Relaxed structures: Rh2CoAl

The outermost plane of Al on both faces of a (11-20) film of Rh2CoAl was replaced by Ni, Ga or Pt. The film has 24 atoms in its cell. They relaxed, at the in-plane lattice that an earlier step gave it.

A (11-20) film of Rh2CoAl, about 8 Å thick, spin-polarized, relaxed in PBEsol:
24
Lattice="8.1757 0 0 0 4.646 0 0 0 19.7071" pbc="T T F"
Al 4.132 2.372 6.321
Rh 6.062 0.845 6.485
Rh 0.061 2.322 6.673
Co 2.108 3.602 6.958
Al 4.079 0.066 7.682
Rh 6.017 3.159 7.818
Co 2.101 1.445 7.892
Rh 0.077 4.642 7.866
Al 4.02 2.391 9.144
Rh 5.99 0.814 9.154
Rh 0.063 2.334 9.192
Co 2.081 3.883 9.276
Co 2.081 1.56 10.431
Rh 0.063 0.011 10.515
Al 4.02 0.068 10.563
Rh 5.99 3.137 10.553
Rh 0.077 2.319 11.841
Co 2.101 3.768 11.815
Rh 6.017 0.836 11.889
Al 4.079 2.389 12.025
Co 2.108 1.279 12.749
Rh 0.061 4.645 13.034
Rh 6.062 3.168 13.222
Al 4.132 0.049 13.386

A (11-20) film of Rh2CoAl, about 8 Å thick, spin-polarized, relaxed in r2SCAN (doubtful):
24
Lattice="8.1757 0 0 0 4.646 0 0 0 19.7071" pbc="T T F"
Al 4.171 2.397 6.273
Rh 6.024 0.816 6.413
Rh 0.049 2.323 6.612
Co 2.112 3.625 6.902
Al 4.102 0.077 7.68
Rh 6.001 3.139 7.783
Rh 0.076 4.632 7.837
Co 2.074 1.463 7.891
Rh 5.979 0.793 9.132
Al 4.069 2.399 9.135
Rh 0.063 2.346 9.169
Co 2.071 3.866 9.285
Co 2.071 1.543 10.422
Rh 0.063 0.023 10.538
Al 4.069 0.076 10.572
Rh 5.979 3.116 10.575
Co 2.074 3.787 11.816
Rh 6.001 0.816 11.924
Rh 0.076 2.309 11.87
Al 4.102 2.4 12.027
Co 2.112 1.302 12.805
Rh 0.049 0 13.095
Rh 6.024 3.139 13.294
Al 4.171 0.074 13.434

A (11-20) film of Rh2CoAl, about 8 Å thick, with Ni for the outermost Al, spin-polarized, relaxed in PBEsol:
24
Lattice="8.1757 0 0 0 4.646 0 0 0 20.0636" pbc="T T F"
Rh 6.149 0.865 6.699
Rh 0.106 2.328 6.852
Ni 4.023 2.331 6.922
Co 2.088 3.623 7.147
Al 4.101 0.066 7.737
Rh 0.06 0.007 8.036
Rh 6.067 3.175 7.997
Co 2.077 1.419 8.13
Rh 5.972 0.818 9.327
Al 4.028 2.39 9.328
Rh 0.047 2.353 9.374
Co 2.072 3.854 9.437
Co 2.072 1.531 10.627
Rh 0.047 0.03 10.69
Al 4.028 0.067 10.735
Rh 5.972 3.141 10.737
Co 2.077 3.742 11.933
Rh 0.06 2.33 12.027
Rh 6.067 0.852 12.066
Al 4.101 2.389 12.327
Co 2.088 1.3 12.916
Ni 4.023 0.008 13.142
Rh 0.106 0.005 13.212
Rh 6.149 3.188 13.365

A (11-20) film of Rh2CoAl, about 8 Å thick, with Ni for the outermost Al, spin-polarized, relaxed in r2SCAN (doubtful):
24
Lattice="8.1757 0 0 0 4.646 0 0 0 20.0636" pbc="T T F"
Rh 6.104 0.829 6.559
Rh 0.099 2.331 6.763
Ni 4.007 2.319 6.867
Co 2.093 3.66 7.084
Al 4.145 0.063 7.76
Rh 6.064 3.12 7.925
Rh 0.05 0.03 7.955
Co 2.069 1.463 8.135
Rh 5.971 0.778 9.312
Al 4.08 2.388 9.315
Rh 0.041 2.363 9.374
Co 2.066 3.886 9.43
Co 2.066 1.563 10.634
Rh 0.041 0.04 10.69
Al 4.08 0.065 10.748
Rh 5.971 3.101 10.752
Co 2.069 3.786 11.928
Rh 6.064 0.797 12.139
Rh 0.05 2.353 12.109
Al 4.145 2.386 12.303
Co 2.093 1.337 12.979
Ni 4.007 4.642 13.197
Rh 0.099 0.008 13.301
Rh 6.104 3.152 13.505

A (11-20) film of Rh2CoAl, about 8 Å thick, with Ga for the outermost Al, spin-polarized, relaxed in PBEsol:
24
Lattice="8.1757 0 0 0 4.646 0 0 0 20.0636" pbc="T T F"
Ga 4.11 2.378 6.435
Rh 6.074 0.862 6.672
Rh 0.07 2.319 6.858
Co 2.12 3.589 7.142
Al 4.086 0.076 7.845
Rh 6.023 3.167 7.995
Rh 0.073 4.634 8.034
Co 2.089 1.428 8.098
Rh 5.986 0.821 9.334
Al 4.022 2.396 9.315
Rh 0.058 2.334 9.378
Co 2.08 3.872 9.453
Co 2.08 1.549 10.611
Rh 0.058 0.011 10.686
Al 4.022 0.073 10.748
Rh 5.986 3.144 10.73
Rh 0.073 2.311 12.03
Co 2.089 3.751 11.966
Rh 6.023 0.844 12.069
Al 4.086 2.399 12.219
Co 2.12 1.266 12.922
Rh 0.07 4.642 13.205
Rh 6.074 3.185 13.392
Ga 4.11 0.055 13.629

A (11-20) film of Rh2CoAl, about 8 Å thick, with Ga for the outermost Al, spin-polarized, relaxed in r2SCAN (doubtful):
24
Lattice="8.1757 0 0 0 4.646 0 0 0 20.0636" pbc="T T F"
Ga 4.161 2.428 6.353
Rh 6.032 0.837 6.596
Rh 0.061 2.313 6.802
Co 2.129 3.598 7.082
Al 4.106 0.091 7.842
Rh 6.004 3.147 7.956
Rh 0.071 4.619 8.004
Co 2.058 1.438 8.105
Rh 5.974 0.8 9.311
Al 4.067 2.407 9.306
Rh 0.055 2.344 9.361
Co 2.071 3.855 9.453
Co 2.071 1.532 10.61
Rh 0.055 0.021 10.703
Al 4.067 0.084 10.757
Rh 5.974 3.123 10.753
Co 2.058 3.761 11.958
Rh 6.004 0.824 12.108
Rh 0.071 2.296 12.059
Al 4.106 2.414 12.222
Co 2.129 1.275 12.982
Rh 0.061 4.636 13.261
Rh 6.032 3.16 13.467
Ga 4.161 0.105 13.71

A (11-20) film of Rh2CoAl, about 8 Å thick, with Pt for the outermost Al, spin-polarized, relaxed in PBEsol:
24
Lattice="8.1757 0 0 0 4.646 0 0 0 20.0636" pbc="T T F"
Rh 6.197 0.809 6.679
Rh 0.12 2.322 6.84
Pt 3.982 2.324 6.761
Co 2.025 3.738 7.082
Al 4.111 0.046 7.742
Rh 6.102 3.158 8.006
Rh 0.05 0.011 8.059
Co 2.054 1.43 8.149
Rh 5.97 0.803 9.327
Al 4.035 2.375 9.325
Rh 0.055 2.354 9.372
Co 2.09 3.86 9.417
Co 2.09 1.537 10.647
Rh 0.055 0.031 10.692
Al 4.035 0.052 10.738
Rh 5.97 3.126 10.736
Co 2.054 3.753 11.914
Rh 0.05 2.334 12.004
Rh 6.102 0.835 12.057
Al 4.111 2.369 12.322
Co 2.025 1.415 12.982
Rh 0.12 4.645 13.223
Pt 3.982 0.001 13.303
Rh 6.197 3.132 13.384

A (11-20) film of Rh2CoAl, about 8 Å thick, with Pt for the outermost Al, spin-polarized, relaxed in r2SCAN (doubtful):
24
Lattice="8.1757 0 0 0 4.646 0 0 0 20.0636" pbc="T T F"
Rh 6.17 0.791 6.546
Rh 0.17 2.314 6.749
Pt 3.924 2.315 6.719
Co 2.033 3.848 6.986
Al 4.173 0.041 7.74
Rh 6.111 3.094 7.914
Rh 0.016 0.012 7.984
Co 2.04 1.454 8.194
Rh 5.958 0.763 9.318
Al 4.081 2.37 9.308
Rh 0.041 2.357 9.375
Co 2.074 3.871 9.396
Rh 0.041 0.034 10.689
Co 2.074 1.548 10.668
Rh 5.958 3.086 10.745
Al 4.081 0.047 10.755
Co 2.04 3.777 11.869
Rh 6.111 0.771 12.15
Rh 0.016 2.335 12.079
Al 4.173 2.364 12.323
Co 2.033 1.525 13.078
Rh 0.17 4.637 13.315
Pt 3.924 4.638 13.345
Rh 6.17 3.114 13.517
